Computed properties of SnMoTe4 (P-3m1)

SnMoTe4 was derived from SnMoS4 (P-3m1; itself made from SnS2 by substitution) by replacing S by Te.

Structure relaxed by rev-vdW-DF2 in the program VASP.

Computing times, on virtual CPUs of a shared server
Method | k-points | One run
rev-vdW-DF2 (VASP) | 12×12×3 | 2.4 min on 4 CPUs
r2SCAN+rVV10 (VASP) | 12×12×3 | 16 min on 1 CPU
One run is the wall time to compute the 6-atom cell from scratch, at fixed geometry with those k-points, plus any analysis of its bands, orbitals and charges, which differs between methods.

A machine-learned potential finds that this structure, once disturbed, distorts and gains at least 93 meV per atom. The density of states is a broadened average over interpolated bands, and can be 20% or more from the value at the Fermi level itself.

data_SnMoTe4
_symmetry_space_group_name_H-M 'P-3m1'
_symmetry_Int_Tables_number 164
_cell_length_a 3.802
_cell_length_b 3.802
_cell_length_c 13.545
_cell_angle_alpha 90
_cell_angle_beta 90
_cell_angle_gamma 120
loop_
_atom_site_label
_atom_site_fract_x
_atom_site_fract_y
_atom_site_fract_z
Te1 0.3333 0.6667 0.147
Te2 0.6667 0.3333 0.3738
Mo1 0 0 0.5
Sn1 0 0 0

Method | Formation energy (eV/atom) | Volume per atom (Å³) | Density of states at E_F (states/eV per atom)
rev-vdW-DF2 | 0.012 | 28.26 | 0.80

It has no band gap in rev-vdW-DF2, and the states at the Fermi level are mainly Mo d and Te p.